Relaxed structures: BiSbSeTe2

Biaxial strain was applied to BiSbSeTe2 in the (100) plane. Positive strain is tensile. Indices refer to the conventional cell of the ordered crystal (C2/m). On the hexagonal axes of the simpler crystal in which Sb and Bi aren't told apart, (100) is of the type {0001}. The atoms and the rest of the lattice relaxed, so that the only stress is the imposed one.

BiSbSeTe2 (C2/m), relaxed in r2SCAN+D3(BJ) (VASP):
{"group": "C2/m", "cell": {"a": 20.561, "b": 4.246, "c": 7.372, "beta": 96.78}, "sites": [["Bi", "4i", 0.0889, 0, 0.197], ["Sb", "4i", 0.0889, 0.5, 0.6939], ["Se", "2b", 0, 0.5, 0], ["Se", "2c", 0, 0, 0.5], ["Te", "4i", 0.1736, 0, 0.8823], ["Te", "4i", 0.1748, 0.5, 0.3997]]}

BiSbSeTe2 (C2/m), relaxed in rev-vdW-DF2 (Quantum ESPRESSO):
{"group": "C2/m", "cell": {"a": 20.191, "b": 4.28, "c": 7.425, "beta": 96.99}, "sites": [["Bi", "4i", 0.0907, 0, 0.1977], ["Sb", "4i", 0.0909, 0.5, 0.6953], ["Se", "2b", 0, 0.5, 0], ["Se", "2c", 0, 0, 0.5], ["Te", "4i", 0.1783, 0, 0.8851], ["Te", "4i", 0.179, 0.5, 0.4004]]}

BiSbSeTe2 (C2/m), -0.8% biaxial strain in the (100) plane, relaxed in r2SCAN+D3(BJ) (VASP):
{"group": "C2/m", "cell": {"a": 20.728, "b": 4.214, "c": 7.311, "beta": 96.69}, "sites": [["Bi", "4i", 0.0889, 0, 0.1969], ["Sb", "4i", 0.0888, 0.5, 0.6939], ["Se", "2b", 0, 0.5, 0], ["Se", "2c", 0, 0, 0.5], ["Te", "4i", 0.1735, 0, 0.8824], ["Te", "4i", 0.1748, 0.5, 0.3996]]}

BiSbSeTe2 (C2/m), -0.8% biaxial strain in the (100) plane, relaxed in rev-vdW-DF2 (Quantum ESPRESSO):
{"group": "C2/m", "cell": {"a": 20.38, "b": 4.246, "c": 7.366, "beta": 96.87}, "sites": [["Bi", "4i", 0.0906, 0, 0.1975], ["Sb", "4i", 0.0907, 0.5, 0.6951], ["Se", "2b", 0, 0.5, 0], ["Se", "2c", 0, 0, 0.5], ["Te", "4i", 0.178, 0, 0.885], ["Te", "4i", 0.1788, 0.5, 0.4003]]}

BiSbSeTe2 (C2/m), +0.8% biaxial strain in the (100) plane, relaxed in r2SCAN+D3(BJ) (VASP):
{"group": "C2/m", "cell": {"a": 20.376, "b": 4.282, "c": 7.429, "beta": 96.92}, "sites": [["Bi", "4i", 0.0889, 0, 0.197], ["Sb", "4i", 0.0889, 0.5, 0.6939], ["Se", "2b", 0, 0.5, 0], ["Se", "2c", 0, 0, 0.5], ["Te", "4i", 0.1738, 0, 0.8823], ["Te", "4i", 0.1748, 0.5, 0.3999]]}

BiSbSeTe2 (C2/m), +0.8% biaxial strain in the (100) plane, relaxed in rev-vdW-DF2 (Quantum ESPRESSO):
{"group": "C2/m", "cell": {"a": 19.999, "b": 4.314, "c": 7.485, "beta": 97.12}, "sites": [["Bi", "4i", 0.0909, 0, 0.1977], ["Sb", "4i", 0.0911, 0.5, 0.6953], ["Se", "2b", 0, 0.5, 0], ["Se", "2c", 0, 0, 0.5], ["Te", "4i", 0.1786, 0, 0.8852], ["Te", "4i", 0.1792, 0.5, 0.4005]]}

BiSbSeTe2 (C2/m), +1.6% biaxial strain in the (100) plane, relaxed in r2SCAN+D3(BJ) (VASP):
{"group": "C2/m", "cell": {"a": 20.197, "b": 4.316, "c": 7.488, "beta": 97.04}, "sites": [["Bi", "4i", 0.089, 0, 0.1971], ["Sb", "4i", 0.089, 0.5, 0.6939], ["Se", "2b", 0, 0.5, 0], ["Se", "2c", 0, 0, 0.5], ["Te", "4i", 0.174, 0, 0.8823], ["Te", "4i", 0.1749, 0.5, 0.4001]]}

BiSbSeTe2 (C2/m), +1.6% biaxial strain in the (100) plane, relaxed in rev-vdW-DF2 (Quantum ESPRESSO):
{"group": "C2/m", "cell": {"a": 19.817, "b": 4.348, "c": 7.544, "beta": 97.24}, "sites": [["Bi", "4i", 0.0909, 0, 0.1978], ["Sb", "4i", 0.0912, 0.5, 0.6954], ["Se", "2b", 0, 0.5, 0], ["Se", "2c", 0, 0, 0.5], ["Te", "4i", 0.1789, 0, 0.8853], ["Te", "4i", 0.1793, 0.5, 0.4006]]}

BiSbSeTe2 (C2/m), +1.6% biaxial strain in the (100) plane, other dimensions held, relaxed in r2SCAN+D3(BJ) (VASP):
{"group": "C2/m", "cell": {"a": 20.556, "b": 4.316, "c": 7.488, "beta": 96.92}, "sites": [["Bi", "4i", 0.088, 0, 0.197], ["Sb", "4i", 0.088, 0.5, 0.6935], ["Se", "2b", 0, 0.5, 0], ["Se", "2c", 0, 0, 0.5], ["Te", "4i", 0.1715, 0, 0.8815], ["Te", "4i", 0.1727, 0.5, 0.3995]]}

BiSbSeTe2 (C2/m), +1.6% biaxial strain in the (100) plane, other dimensions held, relaxed in rev-vdW-DF2 (Quantum ESPRESSO):
{"group": "C2/m", "cell": {"a": 20.186, "b": 4.348, "c": 7.544, "beta": 97.1}, "sites": [["Bi", "4i", 0.09, 0, 0.1975], ["Sb", "4i", 0.0902, 0.5, 0.6948], ["Se", "2b", 0, 0.5, 0], ["Se", "2c", 0, 0, 0.5], ["Te", "4i", 0.1764, 0, 0.8842], ["Te", "4i", 0.1771, 0.5, 0.4]]}
